Relaxed structures: In4Ga3As7

In In4Ga3As7, one Ga atom in 9 (site 3 of 3) was replaced by Fe, Cd or Hg. All runs used one cell of 42 atoms, in which the atoms and the lattice relaxed.

Fe substituting for Ga (site 3 of 3) in In4Ga3As7 (Cm), 1 in 9, spin-polarized, relaxed in PBEsol:
42
Lattice="-6.2646 -3.6186 -0.0013 0 -7.2371 -0.0026 0.0001 -2.4039 23.771" pbc="T T T"
As -4.177 -7.238 0.019
As 0 -7.238 0.019
As -2.088 -3.619 0.113
Ga -4.176 -7.237 2.482
Ga 0 -7.237 2.482
Fe -2.088 -3.618 2.474
As -4.099 -9.694 3.098
As -2.088 -5.941 3.099
As -0.078 -2.457 3.101
In -4.165 -9.653 5.736
In -2.088 -6.014 5.737
In -0.011 -2.416 5.738
As -6.258 -8.444 6.702
As -2.088 -8.432 6.7
As -4.183 -4.825 6.703
In -6.261 -8.441 9.322
In -2.088 -8.435 9.321
In -4.18 -4.823 9.324
As -4.176 -7.232 10.28
As 0 -7.232 10.28
As -2.088 -3.614 10.271
Ga -4.175 -7.232 12.731
Ga -0.001 -7.232 12.731
Ga -2.088 -3.614 12.725
As -4.175 -9.644 13.462
As -2.088 -6.024 13.469
As -0.001 -2.407 13.464
In -4.176 -9.645 16.095
In -2.088 -6.025 16.106
In -0.001 -2.408 16.098
As -6.261 -8.436 17.06
As -2.088 -8.441 17.06
As -4.18 -4.818 17.061
In -6.261 -8.435 19.681
In -2.088 -8.442 19.681
In -4.181 -4.817 19.682
As -4.168 -7.225 20.636
As -0.009 -7.225 20.636
As -2.088 -3.622 20.637
Ga -4.172 -7.227 23.089
Ga -0.005 -7.227 23.089
Ga -2.088 -3.616 23.091

Cd substituting for Ga (site 3 of 3) in In4Ga3As7 (Cm), 1 in 9, relaxed in PBEsol:
42
Lattice="-6.2863 -3.6316 -0.0091 0 -7.2633 -0.0182 0.0001 -2.361 23.9099" pbc="T T T"
As -4.193 -7.266 -0.012
As -6.285 -3.635 -0.003
Ga -6.284 -10.889 2.467
Ga -4.194 -7.258 2.476
Cd -2.096 -3.624 2.51
As -4.292 -9.621 3.193
As -2.096 -6.169 3.195
As -6.185 -5.989 3.202
In -4.222 -9.646 5.802
In -2.095 -6.062 5.805
In -6.255 -6.014 5.811
As -2.095 -8.481 6.778
As -4.166 -4.809 6.792
As -0.025 -4.809 6.792
In -2.095 -8.449 9.395
In -4.183 -4.81 9.406
In -0.007 -4.81 9.406
As -6.285 -10.868 10.337
As -4.191 -7.236 10.346
As -2.095 -3.602 10.374
Ga -6.285 -10.86 12.79
Ga -4.191 -7.228 12.799
Ga -2.095 -3.593 12.823
As -4.192 -9.649 13.528
As -6.284 -6.017 13.537
As -2.095 -6.02 13.529
In -4.193 -9.644 16.166
In -6.284 -6.013 16.175
In -2.095 -6.016 16.164
As -2.095 -8.436 17.115
As -4.186 -4.806 17.124
As -0.005 -4.806 17.124
In -2.096 -8.414 19.743
In -4.18 -4.798 19.751
In -0.011 -4.798 19.751
As -6.274 -10.855 20.674
As -4.203 -7.223 20.683
As -2.096 -3.573 20.7
Ga -4.188 -7.204 23.148
Ga -0.003 -7.204 23.148
Ga -2.096 -3.576 23.166
As -2.096 -6 23.799

Hg substituting for Ga (site 3 of 3) in In4Ga3As7 (Cm), 1 in 9, spin-polarized, relaxed in PBEsol:
42
Lattice="-6.2863 -3.6318 -0.0081 0 -7.2636 -0.016 0.0006 -2.3684 23.9224" pbc="T T T"
As -4.193 -7.267 -0.013
As -6.285 -3.636 -0.005
Ga -6.284 -10.89 2.462
Ga -4.194 -7.258 2.47
Hg -2.095 -3.623 2.515
As -4.291 -9.621 3.205
As -2.096 -6.167 3.204
As -6.186 -5.99 3.213
In -4.217 -9.651 5.817
In -2.095 -6.059 5.818
In -6.259 -6.019 5.825
As -2.095 -8.48 6.787
As -4.168 -4.812 6.8
As -0.023 -4.812 6.8
In -2.095 -8.453 9.405
In -4.183 -4.814 9.416
In -0.007 -4.814 9.416
As -6.285 -10.872 10.346
As -4.191 -7.24 10.354
As -2.095 -3.605 10.381
Ga -6.285 -10.865 12.8
Ga -4.191 -7.233 12.808
Ga -2.095 -3.598 12.829
As -4.192 -9.653 13.538
As -6.284 -6.022 13.546
As -2.095 -6.025 13.539
In -4.192 -9.65 16.176
In -6.284 -6.018 16.184
In -2.095 -6.021 16.174
As -2.095 -8.441 17.125
As -4.186 -4.811 17.132
As -0.004 -4.811 17.132
In -2.095 -8.422 19.752
In -4.18 -4.805 19.758
In -0.01 -4.805 19.758
As -6.275 -10.86 20.684
As -4.201 -7.228 20.692
As -2.095 -3.581 20.707
Ga -4.19 -7.215 23.155
Ga 0 -7.215 23.156
Ga -2.095 -3.582 23.173
As -2.095 -6.008 23.808
